AgCu2Sn (P4/mmm)

AgCu2Sn was modelled from AgCu2Al (Cmmm; itself made from Ag by substitution) by replacing Al by Sn.

How was it computed?
The geometry is from PBE (our DFT code, 420 eV cutoff) under symmetry constraints.

Computing times, on virtual CPUs of a shared Intel Xeon (Granite Rapids) server
Method | k-points | One run
PBE (our DFT code) | 8×8×12 | 90 s on 1 CPU
MS2 (VASP) | 8×8×12 | not given
One run is the wall time to compute the 4-atom cell from scratch, at fixed geometry with those k-points, plus any analysis of its bands, orbitals and charges, which differs between methods.

The cell's proportions changed by 48% as it relaxed. A machine-learned potential finds that this structure, once disturbed, distorts and gains at least 22 meV per atom. The density of states is a broadened average over interpolated bands, and can be 20% or more from the value at the Fermi level itself. The Fermi velocity is from interpolated bands, which at times puts it 10 to 20% too low.

What does the calculation predict?
Formation energy (eV/atom): PBE gives 0.078
Volume per atom (Å³): PBE gives 16.26
Bulk modulus (GPa): PBE gives 97
Density of states at E_F (states/eV per atom): PBE gives 0.31
Shear modulus (GPa): PBE gives 23
Debye temperature from elasticity (K): PBE gives 213
Highest phonon at Γ (cm⁻¹): PBE gives 165
Mean Fermi velocity (10⁵ m/s): PBE gives 10.8

It has no band gap in PBE. Local-orbital LDA in the program CP2K disagrees on the volume per atom, giving 14.98 Å³. Local-orbital optB88-vdW in the program SIESTA has no result, as its relaxation didn't settle in 14 steps. r2SCAN in our DFT code has no result, as its relaxation didn't settle in 14 steps.

What is known of its stability?
At 0 K, PBE finds no imaginary vibration at the zone centre. In PBE it is unstable against its elements.

Where are the atoms?
The crystal is tetragonal (P4/mmm). Its primitive cell in POSCAR format:
AgCu2Sn
1.0
2.9897 -2.9894 0
2.9897 2.9894 0
0 0 3.6384
Sn Cu Ag
1 2 1
Direct
0 0 0.5
0 0.5 0
0.5 0 0
0.5 0.5 0.5